Relaxed structures: SrSiO3

In SrSiO3, one O atom in 18 (site 7 of 9) was replaced by H or Se. All runs used one cell of 30 atoms, in which the atoms and the lattice relaxed.

SrSiO3 (P-1), relaxed in r2SCAN (VASP):
{"group": "P-1", "cell": {"a": 6.954, "b": 6.966, "c": 9.711, "alpha": 69.61, "beta": 83.27, "gamma": 75.47}, "sites": [["O", "2i", 0.0313, 0.7418, 0.3944], ["O", "2i", 0.1336, 0.6038, 0.0555], ["O", "2i", 0.1357, 0.1011, 0.2613], ["O", "2i", 0.1376, 0.9935, 0.8621], ["O", "2i", 0.2349, 0.8934, 0.6224], ["O", "2i", 0.2738, 0.4754, 0.7377], ["O", "2i", 0.3822, 0.8375, 0.0826], ["O", "2i", 0.4248, 0.3722, 0.4], ["O", "2i", 0.4403, 0.6865, 0.8616], ["Si", "2i", 0.0449, 0.0177, 0.7044], ["Si", "2i", 0.2693, 0.7699, 0.9789], ["Si", "2i", 0.3855, 0.6632, 0.7074], ["Sr", "2i", 0.0783, 0.413, 0.3372], ["Sr", "2i", 0.2402, 0.251, 0.9977], ["Sr", "2i", 0.4126, 0.7708, 0.3494]]}

SrSiO3 (P-1), relaxed in PBEsol (VASP):
{"group": "P-1", "cell": {"a": 6.933, "b": 6.951, "c": 9.695, "alpha": 69.49, "beta": 83.22, "gamma": 75.33}, "sites": [["O", "2i", 0.035, 0.7385, 0.3954], ["O", "2i", 0.1321, 0.6013, 0.057], ["O", "2i", 0.1362, 0.9954, 0.8629], ["O", "2i", 0.1388, 0.1013, 0.261], ["O", "2i", 0.2346, 0.8952, 0.6208], ["O", "2i", 0.2725, 0.4736, 0.7381], ["O", "2i", 0.3834, 0.8376, 0.0839], ["O", "2i", 0.4234, 0.3737, 0.4011], ["O", "2i", 0.4425, 0.6855, 0.8623], ["Si", "2i", 0.0431, 0.0187, 0.7044], ["Si", "2i", 0.269, 0.7689, 0.98], ["Si", "2i", 0.3855, 0.6627, 0.7074], ["Sr", "2i", 0.0784, 0.4118, 0.3375], ["Sr", "2i", 0.2404, 0.2506, 0.9977], ["Sr", "2i", 0.4117, 0.7681, 0.3497]]}

H substituting for O (site 7 of 9) in SrSiO3 (P-1), 1 in 18, relaxed in r2SCAN (VASP):
30
Lattice="6.9845 -0.0031 -0.0485 1.7408 6.7343 -0.0495 1.0421 3.1654 9.2343" pbc="T T T"
Sr 6.668 5.031 -0.065
Si 5.503 1.611 0.142
O 2.035 4.251 0.518
H 4.084 5.809 0.611
O 6.225 0.491 1.176
O 4.646 2.608 1.194
O 1.476 1.405 2.335
O 6.231 4.477 2.301
Si 5.225 3.245 2.615
Si 8.727 7.537 2.578
Sr 1.607 3.795 3.152
O 6.096 2.021 3.342
Sr 4.647 6.349 3.342
O 4.08 3.791 3.611
O 1.905 6.245 3.561
O 7.875 3.652 5.553
O 5.716 6.08 5.588
O 3.822 7.957 5.755
Sr 5.139 3.565 5.983
Sr 8.15 6.074 5.99
Si 1.079 2.357 6.511
Si 4.564 6.678 6.53
O 3.479 5.528 6.821
O 8.381 8.411 6.761
O 3.578 9.424 7.938
O 5.137 7.326 7.962
O 5.466 3.944 8.513
O 7.675 5.631 8.608
Si 4.169 8.244 8.943
Sr 3.122 4.911 9.175

H substituting for O (site 7 of 9) in SrSiO3 (P-1), 1 in 18, relaxed in PBEsol (VASP):
30
Lattice="6.9483 -0.0054 -0.0424 1.7296 6.717 -0.0363 1.0436 3.173 9.2088" pbc="T T T"
Sr 6.629 5.007 -0.055
Si 5.468 1.598 0.145
O 2.008 4.225 0.531
H 4.076 5.806 0.648
O 6.187 0.461 1.178
O 4.589 2.589 1.201
O 1.492 1.403 2.328
O 6.199 4.47 2.304
Si 5.189 3.229 2.623
Si 8.69 7.505 2.593
Sr 1.592 3.781 3.149
Sr 4.618 6.311 3.338
O 6.061 2 3.363
O 4.045 3.785 3.634
O 1.923 6.206 3.574
O 7.811 3.678 5.533
O 5.706 6.078 5.56
O 3.821 7.974 5.724
Sr 5.127 3.59 5.983
Sr 8.122 6.076 5.984
Si 1.074 2.377 6.489
Si 4.555 6.688 6.516
O 3.465 5.529 6.81
O 8.323 8.399 6.757
O 3.568 9.442 7.932
O 5.148 7.337 7.95
O 5.426 3.933 8.485
O 7.649 5.636 8.588
Si 4.152 8.242 8.937
Sr 3.11 4.917 9.151

Se substituting for O (site 7 of 9) in SrSiO3 (P-1), 1 in 18, relaxed in r2SCAN (VASP):
30
Lattice="7.3022 0.0846 0.13 1.9051 6.9977 0.2539 1.3678 3.6484 9.2318" pbc="T T T"
Sr 2.369 2.26 0.177
Si 6.071 1.971 0.399
Se 4.949 6.501 0.368
Sr 7.539 5.383 0.497
O 2.478 4.556 1.055
O 6.663 0.735 1.386
O 5.104 2.824 1.48
O 1.575 1.6 2.479
O 6.753 4.606 2.727
Si 5.677 3.412 2.937
Si 9.327 7.996 3.115
Sr 1.9 3.986 3.451
Sr 4.818 6.485 3.472
O 6.433 2.097 3.627
O 2.188 6.536 3.813
O 4.48 3.963 3.885
O 5.928 6.664 5.68
O 8.171 4.044 5.806
O 3.964 8.511 5.906
Si 1.014 2.555 6.431
Sr 5.524 4.083 6.363
Sr 8.434 6.519 6.502
Si 4.705 7.181 6.588
O 3.66 5.979 6.841
O 8.792 8.962 7.119
O 5.207 7.692 8.08
O 3.623 9.769 8.177
O 6.593 5.007 8.428
O 8.66 6.561 9.133
Si 4.664 8.875 9.084

Se substituting for O (site 7 of 9) in SrSiO3 (P-1), 1 in 18, relaxed in PBEsol (VASP):
30
Lattice="7.2558 0.0759 0.1235 1.8846 6.9829 0.257 1.3471 3.6474 9.2042" pbc="T T T"
Sr 2.366 2.268 0.181
Si 6.028 1.954 0.389
Se 4.939 6.517 0.369
Sr 7.484 5.333 0.481
O 2.458 4.546 1.072
O 6.609 0.703 1.372
O 5.045 2.81 1.466
O 1.586 1.597 2.465
O 6.712 4.6 2.707
Si 5.632 3.4 2.927
Si 9.265 7.962 3.104
Sr 1.874 3.978 3.444
Sr 4.782 6.457 3.451
O 6.387 2.079 3.624
O 2.181 6.505 3.817
O 4.433 3.962 3.882
O 5.88 6.636 5.648
O 8.086 4.047 5.774
O 3.921 8.505 5.878
Sr 5.468 4.084 6.346
Si 0.983 2.558 6.41
Sr 8.367 6.496 6.487
Si 4.66 7.168 6.568
O 3.609 5.963 6.84
O 8.687 8.934 7.1
O 5.184 7.686 8.061
O 3.574 9.77 8.165
O 6.529 5.005 8.37
O 8.607 6.546 9.098
Si 4.63 8.875 9.069
